Relaxed structures: Hf3ZrS4Se4

One point defect at a time was put into Hf3ZrS4Se4: Se vacancy (next to 1 Hf and 2 Zr); Hf vacancy (site 2 of 3); Zr interstitial. The perfect cell has 24 atoms. Its lattice was held, and the atoms relaxed.

Hf3ZrS4Se4 (P2/m), relaxed in r2SCAN+D3(BJ):
{"group": "P2/m", "cell": {"a": 6.401, "b": 3.697, "c": 12.193, "beta": 90.93}, "sites": [["Hf", "1c", 0, 0, 0.5], ["Hf", "1e", 0.5, 0.5, 0], ["Hf", "1h", 0.5, 0.5, 0.5], ["S", "2m", 0.3386, 0, 0.1152], ["S", "2n", 0.1641, 0.5, 0.3856], ["Se", "2m", 0.3385, 0, 0.6304], ["Se", "2n", 0.1641, 0.5, 0.8683], ["Zr", "1a", 0, 0, 0]]}

Hf3ZrS4Se4 (P2/m), relaxed in rVV10:
{"group": "P2/m", "cell": {"a": 6.467, "b": 3.736, "c": 12.175, "beta": 91.11}, "sites": [["Hf", "1c", 0, 0, 0.5], ["Hf", "1e", 0.5, 0.5, 0], ["Hf", "1h", 0.5, 0.5, 0.5], ["S", "2m", 0.3389, 0, 0.1168], ["S", "2n", 0.1635, 0.5, 0.3839], ["Se", "2m", 0.3394, 0, 0.6333], ["Se", "2n", 0.1628, 0.5, 0.8656], ["Zr", "1a", 0, 0, 0]]}

A neutral Se vacancy (next to 1 Hf and 2 Zr) in Hf3ZrS4Se4 (P2/m), 24-atom cell, spin-polarized, relaxed in r2SCAN+D3(BJ):
23
Lattice="-6.4009 3.6972 -0.0523 6.4009 3.6972 0.0523 -0.0985 -3.6972 -12.1931" pbc="T T T"
Hf -3.274 -1.849 -12.185
Zr -0.091 0.008 -12.185
Zr -0.091 3.689 -12.185
S -2.237 0.028 -10.783
S 4.164 -0.028 -10.731
Se 0.972 1.849 -10.552
Se 2.078 -0.012 -7.692
Se 2.078 3.709 -7.692
S -1.134 1.849 -7.508
S 5.275 1.849 -7.47
Hf -0.071 0.001 -6.108
Hf -3.27 1.849 -6.126
Hf 3.128 1.849 -6.104
Hf -0.071 3.696 -6.108
S -5.413 1.849 -4.753
S 0.995 1.849 -4.712
Se -2.229 -0.007 -4.537
Se -2.229 3.704 -4.537
Se -1.047 1.849 -1.598
Se -1.026 5.546 -1.642
S -4.228 3.71 -1.39
S 2.173 3.685 -1.338
Hf -3.092 5.546 -0.08

A neutral Se vacancy (next to 1 Hf and 2 Zr) in Hf3ZrS4Se4 (P2/m), 24-atom cell, spin-polarized, relaxed in rVV10:
23
Lattice="-6.4668 3.7359 -0.0622 6.4668 3.7359 0.0622 -0.1186 -3.7359 -12.1742" pbc="T T T"
Hf -3.324 -1.868 -12.165
Zr -0.114 0.017 -12.165
Zr -0.114 3.719 -12.165
S -2.272 0.026 -10.744
S 4.194 -0.026 -10.682
Se 0.956 1.868 -10.5
Se 2.091 -0.015 -7.716
Se 2.091 3.751 -7.716
S -1.155 1.868 -7.518
S 5.322 1.868 -7.473
Hf -0.08 0.001 -6.101
Hf -3.312 1.868 -6.12
Hf 3.151 1.868 -6.097
Hf -0.08 3.734 -6.101
S -5.481 1.868 -4.734
S 0.995 1.868 -4.686
Se -2.266 -0.009 -4.499
Se -2.266 3.744 -4.499
Se -1.039 5.604 -1.676
Se -1.05 1.868 -1.624
S -4.273 3.752 -1.402
S 2.193 3.72 -1.34
Hf -3.125 5.604 -0.076

A neutral Hf vacancy (site 2 of 3) in Hf3ZrS4Se4 (P2/m), 24-atom cell, relaxed in r2SCAN+D3(BJ):
23
Lattice="-6.4009 3.6972 -0.0523 6.4009 3.6972 0.0523 -0.0985 -3.6972 -12.1931" pbc="T T T"
Se 2.207 -1.846 -11.989
Hf 3.181 1.851 -11.779
S -2.15 -0.104 -10.591
S 4.251 0.109 -10.539
Se 0.834 1.851 -10.515
Se 2.008 -0.006 -7.634
Se 2.008 3.708 -7.634
S -1.197 1.851 -7.451
S 5.207 1.851 -7.402
Hf -0.14 0.003 -6.05
Hf -3.335 1.851 -6.085
Hf -0.14 3.699 -6.05
Hf 3.059 1.851 -6.046
S -5.471 1.851 -4.699
S 0.928 1.851 -4.652
Se -2.298 -0.003 -4.484
Se -2.298 3.705 -4.484
Se -0.984 5.548 -1.636
Se -1.252 1.851 -1.519
S -4.331 3.823 -1.263
S 2.069 3.576 -1.21
Zr 6.21 3.605 0.039
Zr -0.191 3.794 -0.013

A neutral Hf vacancy (site 2 of 3) in Hf3ZrS4Se4 (P2/m), 24-atom cell, relaxed in rVV10:
23
Lattice="-6.4668 3.7359 -0.0622 6.4668 3.7359 0.0622 -0.1186 -3.7359 -12.1742" pbc="T T T"
Se 2.279 -1.865 -11.968
Hf 3.191 1.87 -11.759
S -2.209 -0.095 -10.561
S 4.258 0.1 -10.499
Se 0.816 1.87 -10.456
Se 2.019 -0.008 -7.652
Se 2.019 3.749 -7.652
S -1.224 1.87 -7.458
S 5.248 1.87 -7.403
Hf -3.383 1.87 -6.074
Hf -0.156 0.003 -6.04
Hf 3.075 1.87 -6.032
Hf -0.156 3.738 -6.04
S -5.545 1.87 -4.677
S 0.921 1.87 -4.622
Se -2.339 -0.004 -4.442
Se -2.339 3.745 -4.442
Se -0.986 5.606 -1.658
Se -1.246 1.87 -1.543
S -4.383 3.84 -1.297
S 2.084 3.637 -1.235
Zr -0.181 3.836 -0.008
Zr 6.286 3.641 0.054

A neutral Zr interstitial in Hf3ZrS4Se4 (P2/m), 24-atom cell, relaxed in r2SCAN+D3(BJ):
25
Lattice="-6.4009 3.6972 -0.0523 6.4009 3.6972 0.0523 -0.0985 -3.6972 -12.1931" pbc="T T T"
Hf 3.046 -1.802 -12.116
Zr -0.074 0 -12.112
Zr 6.267 0 -12.122
Hf 3.046 1.802 -12.116
S -2.303 0 -10.836
S 4.106 0 -10.709
Se 0.948 -1.861 -10.526
Se 0.948 1.861 -10.526
Se 2.13 0 -7.715
Se 2.127 3.697 -7.641
S 5.322 1.838 -7.497
S -1.079 1.86 -7.55
Hf -0.028 0 -6.161
Hf -3.193 1.892 -6.176
Hf 3.208 1.805 -6.123
Hf -0.065 3.697 -6.132
S -5.346 1.839 -4.707
S 1.055 1.858 -4.655
Se -2.21 0 -4.515
Se -2.171 3.697 -4.52
Zr 0.119 0 -3.076
Se -1.116 1.905 -1.634
Se -1.116 5.489 -1.634
S -4.252 3.697 -1.501
S 2.126 3.697 -1.392

A neutral Zr interstitial in Hf3ZrS4Se4 (P2/m), 24-atom cell, relaxed in rVV10:
25
Lattice="-6.4668 3.7359 -0.0622 6.4668 3.7359 0.0622 -0.1186 -3.7359 -12.1742" pbc="T T T"
Hf 3.053 -1.82 -12.069
Zr -0.096 0 -12.068
Zr 6.306 0 -12.061
Hf 3.053 1.82 -12.069
S -2.349 0 -10.783
S 4.126 0 -10.643
Se 0.93 -1.881 -10.454
Se 0.93 1.881 -10.454
Se 2.151 0 -7.754
Se 2.148 3.736 -7.676
S -1.097 1.882 -7.585
S 5.369 1.854 -7.523
Hf -0.04 0 -6.192
Hf -3.232 1.914 -6.191
Hf 3.235 1.822 -6.128
Hf -0.074 3.736 -6.145
S -5.407 1.855 -4.714
S 1.06 1.881 -4.652
Se -2.246 0 -4.5
Se -2.199 3.736 -4.497
Zr 0.128 0 -3.076
Se -1.128 1.931 -1.64
Se -1.128 5.541 -1.64
S -4.298 3.736 -1.501
S 2.145 3.736 -1.386
